Relaxed structures: IrBiSe

In IrBiSe, a fraction x of the Bi atoms was replaced by Sb. Every composition used one cell of 12 atoms with 4 of these sites, and the atoms and the lattice relaxed.

Ir4Bi3SbSe4 (R3), relaxed in PBEsol (VASP):
{"group": "R3", "cell": {"a": 8.838, "c": 10.947}, "sites": [["Bi", "9b", 0.0073, 0.2544, 0.124], ["Ir", "3a", 0, 0, 0.9856], ["Ir", "9b", 0.0024, 0.5169, 0.0042], ["Sb", "3a", 0, 0, 0.6274], ["Se", "3a", 0, 0, 0.3814], ["Se", "9b", 0.0039, 0.7535, 0.8736]]}

Ir4Bi3SbSe4 (R3), relaxed in r2SCAN (VASP):
{"group": "R3", "cell": {"a": 8.91, "c": 11.018}, "sites": [["Bi", "9b", 0.0055, 0.2536, 0.1244], ["Ir", "3a", 0, 0, 0.9879], ["Ir", "9b", 0.0001, 0.5136, 0.0034], ["Sb", "3a", 0, 0, 0.626], ["Se", "3a", 0, 0, 0.3819], ["Se", "9b", 0.0045, 0.7539, 0.8737]]}

Ir2BiSbSe2 (P21), relaxed in PBEsol (VASP):
{"group": "P2_1", "cell": {"a": 6.244, "b": 6.243, "c": 6.246, "beta": 90.85}, "sites": [["Bi", "2a", 0.131, 0.3716, 0.8796], ["Ir", "2a", 0.0055, 0.9886, 0.7327], ["Ir", "2a", 0.4843, 0.0097, 0.2457], ["Sb", "2a", 0.3746, 0.6277, 0.3771], ["Se", "2a", 0.1214, 0.1223, 0.3743], ["Se", "2a", 0.3792, 0.8801, 0.8675]]}

Ir2BiSbSe2 (P21), relaxed in r2SCAN (VASP):
{"group": "P2_1", "cell": {"a": 6.29, "b": 6.289, "c": 6.294, "beta": 90.71}, "sites": [["Bi", "2a", 0.1297, 0.3727, 0.8781], ["Ir", "2a", 0.0026, 0.9909, 0.7344], ["Ir", "2a", 0.4863, 0.0074, 0.2488], ["Sb", "2a", 0.3761, 0.6261, 0.3758], ["Se", "2a", 0.1207, 0.122, 0.3739], ["Se", "2a", 0.3795, 0.8808, 0.867]]}

Ir4BiSb3Se4 (R3), relaxed in PBEsol (VASP):
{"group": "R3", "cell": {"a": 8.822, "c": 10.686}, "sites": [["Bi", "3a", 0, 0, 0.1292], ["Ir", "3a", 0, 0, 0.4925], ["Ir", "9b", 0.0114, 0.5116, 0.503], ["Sb", "9b", 0.0011, 0.2498, 0.6239], ["Se", "3a", 0, 0, 0.8766], ["Se", "9b", 0.0066, 0.7517, 0.3737]]}

Ir4BiSb3Se4 (R3), relaxed in r2SCAN (VASP):
{"group": "R3", "cell": {"a": 8.881, "c": 10.78}, "sites": [["Bi", "3a", 0, 0, 0.8721], ["Ir", "3a", 0, 0, 0.505], ["Ir", "9b", 0.1684, 0.8247, 0.8312], ["Sb", "9b", 0.0008, 0.2495, 0.3755], ["Se", "3a", 0, 0, 0.1228], ["Se", "9b", 0.0853, 0.6739, 0.2933]]}

IrSbSe (P213), relaxed in HSE06 (VASP):
{"group": "P2_13", "cell": {"a": 6.187}, "sites": [["Ir", "4a", 0.0053, 0.0053, 0.0053], ["Sb", "4a", 0.1241, 0.6241, 0.8759], ["Se", "4a", 0.1197, 0.8803, 0.3803]]}

IrSbSe (P213), relaxed in PBEsol (VASP):
{"group": "P2_13", "cell": {"a": 6.186}, "sites": [["Ir", "4a", 0.0063, 0.0063, 0.0063], ["Sb", "4a", 0.1256, 0.6256, 0.8744], ["Se", "4a", 0.1209, 0.8791, 0.3791]]}
